Tetragonal Na3Li3O2Cl2 from first principles

The starting structure is that of Li3OBr (Pm-3m), with Br replaced by Cl and half of the Li replaced by Na in one ordered arrangement.

How was it computed?
The geometry is from PBE (Quantum ESPRESSO, 45 Ry cutoff) under symmetry constraints. Single-point runs followed with G0W0@PBE (VASP). Values from the machine-learned potential SevenNet-0 follow a separate relaxation.

Computing times, on virtual CPUs of a shared server
Method | k-points | One run
PBE (Quantum ESPRESSO) | 6×6×3 | 3.6 min on 1 CPU
r2SCAN (Quantum ESPRESSO) | 6×6×3 | 2.6 min on 4 CPUs
HSE06 (VASP) | 3×3×2 | not given
G0W0@PBE (VASP) | 3×3×1 | not given
SevenNet-0 | n/a | under 1 s on 1 CPU
One run is the wall time to compute the 10-atom cell from scratch, at fixed geometry with those k-points, plus any analysis of its bands, orbitals and charges, which differs between methods.

A machine-learned potential finds that this structure, once disturbed, distorts and gains at least 5 meV per atom. The G0W0@PBE gap is rough, as its k-mesh is coarse.

Where are the atoms?
The crystal is tetragonal (P4mm). Its primitive cell in JSON:
{"lattice_angstrom": [[4.3095, 0.0, 0.0], [0.0, 4.3095, 0.0], [0.0, 0.0, 8.3704]], "species": ["Li", "Li", "Li", "O", "O", "Na", "Na", "Na", "Cl", "Cl"], "fractional": [[0.0, 0.0, 0.2521], [0.0, 0.5, 0.467], [0.5, 0.0, 0.467], [0.0, 0.0, 0.0311], [0.0, 0.0, 0.4736], [0.0, 0.5, 0.0164], [0.5, 0.0, 0.0164], [0.0, 0.0, 0.7448], [0.5, 0.5, 0.2763], [0.5, 0.5, 0.7553]]}

What does the calculation predict?
Property | Method and value
Band gap (eV) | PBE gives 2.90, G0W0@PBE gives 4.97
Formation energy (eV/atom) | PBE gives −1.595, SevenNet-0 gives −1.622
Volume per atom (Å³) | PBE gives 15.55, SevenNet-0 gives 15.65
Bulk modulus (GPa) | SevenNet-0 gives 40

In PBE the gap is direct; the valence edge is mainly O p.

What is known of its stability?
At 0 K, SevenNet-0 finds it unstable, with imaginary vibration in a supercell of 40 atoms (down to 77i cm⁻¹).